Relaxed structures: Cu2ZnGeTe4

In Cu2ZnGeTe4, one Zn atom in 4 was replaced by Ca, Sc or Zr. All runs used one cell of 32 atoms, in which the atoms and the lattice relaxed.

Cu2ZnGeTe4 (I-4), relaxed in PBEsol0:
{"group": "I-4", "cell": {"a": 5.973, "c": 11.856}, "sites": [["Cu", "2a", 0, 0, 0], ["Cu", "2c", 0, 0.5, 0.25], ["Ge", "2d", 0, 0.5, 0.75], ["Te", "8g", 0.2428, 0.2467, 0.1245], ["Zn", "2b", 0, 0, 0.5]]}

Ca substituting for Zn in Cu2ZnGeTe4 (I-4), 1 in 4, relaxed in r2SCAN:
{"group": "I-4", "cell": {"a": 8.583, "c": 24.354}, "sites": [["Ca", "2b", 0, 0, 0.5], ["Cu", "4e", 0, 0, 0.2552], ["Cu", "4f", 0, 0.5, 0.5003], ["Cu", "8g", 0.2414, 0.7545, 0.128], ["Ge", "8g", 0.2424, 0.2433, 0.1279], ["Te", "8g", 0.0012, 0.7229, 0.5718], ["Te", "8g", 0.0035, 0.2483, 0.3129], ["Te", "8g", 0.0055, 0.7447, 0.0615], ["Te", "8g", 0.0058, 0.2373, 0.8076], ["Zn", "2a", 0, 0, 0], ["Zn", "2c", 0, 0.5, 0.25], ["Zn", "2d", 0, 0.5, 0.75]]}

Ca substituting for Zn in Cu2ZnGeTe4 (I-4), 1 in 4, relaxed in PBEsol:
{"group": "I-4", "cell": {"a": 8.508, "c": 24.183}, "sites": [["Ca", "2b", 0, 0, 0.5], ["Cu", "4e", 0, 0, 0.2554], ["Cu", "4f", 0, 0.5, 0.5003], ["Cu", "8g", 0.241, 0.7548, 0.1279], ["Ge", "8g", 0.2416, 0.2435, 0.1279], ["Te", "8g", 0.0036, 0.7217, 0.5719], ["Te", "8g", 0.0063, 0.2477, 0.3127], ["Te", "8g", 0.008, 0.2366, 0.8072], ["Te", "8g", 0.0084, 0.7438, 0.061], ["Zn", "2a", 0, 0, 0], ["Zn", "2c", 0, 0.5, 0.25], ["Zn", "2d", 0, 0.5, 0.75]]}

Ca substituting for Zn in Cu2ZnGeTe4 (I-4), 1 in 4, relaxed in HSE06:
{"group": "I-4", "cell": {"a": 8.622, "c": 24.435}, "sites": [["Ca", "2b", 0, 0, 0.5], ["Cu", "4e", 0, 0, 0.2554], ["Cu", "4f", 0, 0.5, 0.0007], ["Cu", "8g", 0.2423, 0.7543, 0.1279], ["Ge", "8g", 0.2428, 0.7565, 0.872], ["Te", "8g", 0.0007, 0.7463, 0.0625], ["Te", "8g", 0.001, 0.7507, 0.3134], ["Te", "8g", 0.0021, 0.2767, 0.5718], ["Te", "8g", 0.0022, 0.2381, 0.8081], ["Zn", "2a", 0, 0, 0], ["Zn", "2c", 0, 0.5, 0.25], ["Zn", "2d", 0, 0.5, 0.75]]}

Ca substituting for Zn in Cu2ZnGeTe4 (I-4), 1 in 4, relaxed in PBEsol0:
{"group": "I-4", "cell": {"a": 8.498, "c": 24.129}, "sites": [["Ca", "2b", 0, 0, 0.5], ["Cu", "4e", 0, 0, 0.2559], ["Cu", "4f", 0, 0.5, 0.0006], ["Cu", "8g", 0.2417, 0.7546, 0.1279], ["Ge", "8g", 0.2423, 0.7571, 0.8719], ["Te", "8g", 0.0001, 0.2495, 0.3135], ["Te", "8g", 0.001, 0.2774, 0.572], ["Te", "8g", 0.0018, 0.746, 0.0623], ["Te", "8g", 0.0035, 0.2373, 0.8077], ["Zn", "2a", 0, 0, 0], ["Zn", "2c", 0, 0.5, 0.25], ["Zn", "2d", 0, 0.5, 0.75]]}

Sc substituting for Zn in Cu2ZnGeTe4 (I-4), 1 in 4, relaxed in r2SCAN:
{"group": "I-4", "cell": {"a": 8.578, "c": 24.194}, "sites": [["Cu", "4e", 0, 0, 0.2521], ["Cu", "4f", 0, 0.5, 0.0019], ["Cu", "8g", 0.2452, 0.7511, 0.1269], ["Ge", "8g", 0.244, 0.2469, 0.1271], ["Sc", "2b", 0, 0, 0.5], ["Te", "8g", 0.0053, 0.7332, 0.5658], ["Te", "8g", 0.0065, 0.2459, 0.3118], ["Te", "8g", 0.0075, 0.7458, 0.0618], ["Te", "8g", 0.0083, 0.2416, 0.8098], ["Zn", "2a", 0, 0, 0], ["Zn", "2c", 0, 0.5, 0.25], ["Zn", "2d", 0, 0.5, 0.75]]}

Sc substituting for Zn in Cu2ZnGeTe4 (I-4), 1 in 4, relaxed in PBEsol:
{"group": "I-4", "cell": {"a": 8.509, "c": 23.984}, "sites": [["Cu", "4e", 0, 0, 0.2522], ["Cu", "4f", 0, 0.5, 0.002], ["Cu", "8g", 0.2457, 0.7511, 0.1266], ["Ge", "8g", 0.244, 0.2469, 0.1272], ["Sc", "2b", 0, 0, 0.5], ["Te", "8g", 0.0067, 0.7321, 0.5656], ["Te", "8g", 0.0087, 0.2452, 0.3116], ["Te", "8g", 0.0093, 0.7452, 0.0615], ["Te", "8g", 0.0105, 0.241, 0.8095], ["Zn", "2a", 0, 0, 0], ["Zn", "2c", 0, 0.5, 0.25], ["Zn", "2d", 0, 0.5, 0.75]]}

Sc substituting for Zn in Cu2ZnGeTe4 (I-4), 1 in 4, relaxed in HSE06:
{"group": "I-4", "cell": {"a": 8.612, "c": 24.276}, "sites": [["Cu", "4e", 0, 0, 0.2519], ["Cu", "4f", 0, 0.5, 0.0023], ["Cu", "8g", 0.2449, 0.7508, 0.1268], ["Ge", "8g", 0.2441, 0.2471, 0.1271], ["Sc", "2b", 0, 0, 0.5], ["Te", "8g", 0.0015, 0.735, 0.5659], ["Te", "8g", 0.0028, 0.2466, 0.3123], ["Te", "8g", 0.0037, 0.7468, 0.0623], ["Te", "8g", 0.0048, 0.2428, 0.8104], ["Zn", "2a", 0, 0, 0], ["Zn", "2c", 0, 0.5, 0.25], ["Zn", "2d", 0, 0.5, 0.75]]}

Zr substituting for Zn in Cu2ZnGeTe4 (I-4), 1 in 4, spin-polarized, relaxed in r2SCAN:
{"group": "I-4", "cell": {"a": 8.577, "c": 24.281}, "sites": [["Cu", "4e", 0, 0, 0.2524], ["Cu", "4f", 0, 0.5, 0.0036], ["Cu", "8g", 0.2443, 0.7499, 0.1276], ["Ge", "8g", 0.245, 0.7549, 0.8727], ["Te", "8g", 0.0056, 0.2462, 0.3118], ["Te", "8g", 0.0074, 0.747, 0.0623], ["Te", "8g", 0.0088, 0.7335, 0.5646], ["Te", "8g", 0.0102, 0.2414, 0.8094], ["Zn", "2a", 0, 0, 0], ["Zn", "2c", 0, 0.5, 0.25], ["Zn", "2d", 0, 0.5, 0.75], ["Zr", "2b", 0, 0, 0.5]]}

Zr substituting for Zn in Cu2ZnGeTe4 (I-4), 1 in 4, spin-polarized, relaxed in PBEsol:
{"group": "I-4", "cell": {"a": 8.505, "c": 24.069}, "sites": [["Cu", "4e", 0, 0, 0.2525], ["Cu", "4f", 0, 0.5, 0.004], ["Cu", "8g", 0.2449, 0.7498, 0.1272], ["Ge", "8g", 0.2448, 0.7539, 0.8728], ["Te", "8g", 0.0075, 0.2455, 0.3115], ["Te", "8g", 0.0087, 0.7467, 0.0621], ["Te", "8g", 0.011, 0.7323, 0.564], ["Te", "8g", 0.0126, 0.2408, 0.8091], ["Zn", "2a", 0, 0, 0], ["Zn", "2c", 0, 0.5, 0.25], ["Zn", "2d", 0, 0.5, 0.75], ["Zr", "2b", 0, 0, 0.5]]}

Zr substituting for Zn in Cu2ZnGeTe4 (I-4), 1 in 4, spin-polarized, relaxed in HSE06:
{"group": "I-4", "cell": {"a": 8.6, "c": 24.388}, "sites": [["Cu", "4e", 0, 0, 0.2524], ["Cu", "4f", 0, 0.5, 0.0037], ["Cu", "8g", 0.2445, 0.7498, 0.1276], ["Ge", "8g", 0.2446, 0.2451, 0.1271], ["Te", "8g", 0.0013, 0.2471, 0.3123], ["Te", "8g", 0.0041, 0.7357, 0.5651], ["Te", "8g", 0.0042, 0.7479, 0.0628], ["Te", "8g", 0.0061, 0.2423, 0.81], ["Zn", "2a", 0, 0, 0], ["Zn", "2c", 0, 0.5, 0.25], ["Zn", "2d", 0, 0.5, 0.75], ["Zr", "2b", 0, 0, 0.5]]}

Zr substituting for Zn in Cu2ZnGeTe4 (I-4), 1 in 4, spin-polarized, relaxed in PBEsol0:
{"group": "I-4", "cell": {"a": 8.473, "c": 24.11}, "sites": [["Cu", "4e", 0, 0, 0.2527], ["Cu", "4f", 0, 0.5, 0.0036], ["Cu", "8g", 0.245, 0.7498, 0.1277], ["Ge", "8g", 0.2442, 0.7556, 0.8729], ["Te", "8g", 0.0016, 0.247, 0.3123], ["Te", "8g", 0.005, 0.7343, 0.5653], ["Te", "8g", 0.0056, 0.7477, 0.0627], ["Te", "8g", 0.0072, 0.2417, 0.8097], ["Zn", "2a", 0, 0, 0], ["Zn", "2c", 0, 0.5, 0.25], ["Zn", "2d", 0, 0.5, 0.75], ["Zr", "2b", 0, 0, 0.5]]}
